Relaxed structures: Mg2SiO4

In Mg2SiO4, a fraction x of the Si atoms was replaced by Ge. Every composition used one cell of 14 atoms with 2 of these sites, and the atoms and the lattice relaxed.

Mg4SiGeO8 (I-4), relaxed in r2SCAN:
{"group": "I-4", "cell": {"a": 7.026, "c": 6.618}, "sites": [["Ge", "2c", 0, 0.5, 0.25], ["Mg", "8g", 0.1624, 0.7499, 0.6306], ["O", "8g", 0.0027, 0.2921, 0.3963], ["O", "8g", 0.0044, 0.1956, 0.8642], ["Si", "2a", 0, 0, 0]]}

Mg4SiGeO8 (I-4), relaxed in r2SCAN+D3(BJ)-ATM:
{"group": "I-4", "cell": {"a": 6.999, "c": 6.596}, "sites": [["Ge", "2c", 0, 0.5, 0.25], ["Mg", "8g", 0.165, 0.7499, 0.6306], ["O", "8g", 0.0007, 0.7095, 0.3949], ["O", "8g", 0.0013, 0.197, 0.8652], ["Si", "2a", 0, 0, 0]]}

Mg2GeO4 (I-42d), relaxed in r2SCAN:
{"group": "I-42d", "cell": {"a": 7.095, "c": 6.724}, "sites": [["Ge", "4a", 0, 0, 0], ["Mg", "8d", 0.1539, 0.75, 0.625], ["O", "16e", 0.0091, 0.2075, 0.8572]]}

Mg2GeO4 (I-42d), relaxed in r2SCAN+D3(BJ)-ATM:
{"group": "I-42d", "cell": {"a": 7.071, "c": 6.706}, "sites": [["Ge", "4a", 0, 0, 0], ["Mg", "8d", 0.1551, 0.75, 0.625], ["O", "16e", 0.0072, 0.2088, 0.8582]]}
